Relaxed structures: Sc4In3N7

In Sc4In3N7, every In atom was replaced by Al or Ga. Each began in the structure of Sc4In3N7, and the atoms and the lattice relaxed within its symmetry.

Sc4In3N7 (R-3m), relaxed in r2SCAN:
{"group": "R-3m", "cell": {"a": 3.233, "c": 55.221}, "sites": [["In", "3a", 0, 0, 0], ["In", "6c", 0, 0, 0.2841], ["N", "3b", 0, 0, 0.5], ["N", "6c", 0, 0, 0.0739], ["N", "6c", 0, 0, 0.2134], ["N", "6c", 0, 0, 0.3579], ["Sc", "6c", 0, 0, 0.1433], ["Sc", "6c", 0, 0, 0.4298]]}

Sc4In3N7 (R-3m), relaxed in PBEsol:
{"group": "R-3m", "cell": {"a": 3.219, "c": 54.947}, "sites": [["In", "3a", 0, 0, 0], ["In", "6c", 0, 0, 0.2838], ["N", "3b", 0, 0, 0.5], ["N", "6c", 0, 0, 0.0744], ["N", "6c", 0, 0, 0.2132], ["N", "6c", 0, 0, 0.3581], ["Sc", "6c", 0, 0, 0.1434], ["Sc", "6c", 0, 0, 0.4301]]}

Sc4Al3N7 (R-3m), relaxed in r2SCAN:
{"group": "R-3m", "cell": {"a": 3.05, "c": 52.368}, "sites": [["Al", "3a", 0, 0, 0], ["Al", "6c", 0, 0, 0.2891], ["N", "3b", 0, 0, 0.5], ["N", "6c", 0, 0, 0.0656], ["N", "6c", 0, 0, 0.2171], ["N", "6c", 0, 0, 0.3554], ["Sc", "6c", 0, 0, 0.1414], ["Sc", "6c", 0, 0, 0.4243]]}

Sc4Al3N7 (R-3m), relaxed in PBEsol:
{"group": "R-3m", "cell": {"a": 3.04, "c": 52.147}, "sites": [["Al", "3a", 0, 0, 0], ["Al", "6c", 0, 0, 0.2889], ["N", "3b", 0, 0, 0.5], ["N", "6c", 0, 0, 0.066], ["N", "6c", 0, 0, 0.217], ["N", "6c", 0, 0, 0.3555], ["Sc", "6c", 0, 0, 0.1415], ["Sc", "6c", 0, 0, 0.4245]]}

Sc4Ga3N7 (R-3m), unstable to distortion according to a learned potential, relaxed in PBEsol:
{"group": "R-3m", "cell": {"a": 3.096, "c": 52.641}, "sites": [["Ga", "3a", 0, 0, 0], ["Ga", "6c", 0, 0, 0.2875], ["N", "3b", 0, 0, 0.5], ["N", "6c", 0, 0, 0.0682], ["N", "6c", 0, 0, 0.2161], ["N", "6c", 0, 0, 0.3563], ["Sc", "6c", 0, 0, 0.142], ["Sc", "6c", 0, 0, 0.4258]]}

Sc4Ga3N7 (R-3m), held on the lattice of Sc4In3N7, relaxed in r2SCAN:
{"group": "R-3m", "cell": {"a": 3.233, "c": 55.222}, "sites": [["Ga", "3a", 0, 0, 0], ["Ga", "6c", 0, 0, 0.2873], ["N", "3b", 0, 0, 0.5], ["N", "6c", 0, 0, 0.0685], ["N", "6c", 0, 0, 0.216], ["N", "6c", 0, 0, 0.3564], ["Sc", "6c", 0, 0, 0.142], ["Sc", "6c", 0, 0, 0.426]]}

Sc4Ga3N7 (R-3m), held on the lattice of Sc4In3N7, relaxed in PBEsol:
{"group": "R-3m", "cell": {"a": 3.219, "c": 54.947}, "sites": [["Ga", "3a", 0, 0, 0], ["Ga", "6c", 0, 0, 0.2871], ["N", "3b", 0, 0, 0.5], ["N", "6c", 0, 0, 0.0689], ["N", "6c", 0, 0, 0.2158], ["N", "6c", 0, 0, 0.3565], ["Sc", "6c", 0, 0, 0.1421], ["Sc", "6c", 0, 0, 0.4262]]}
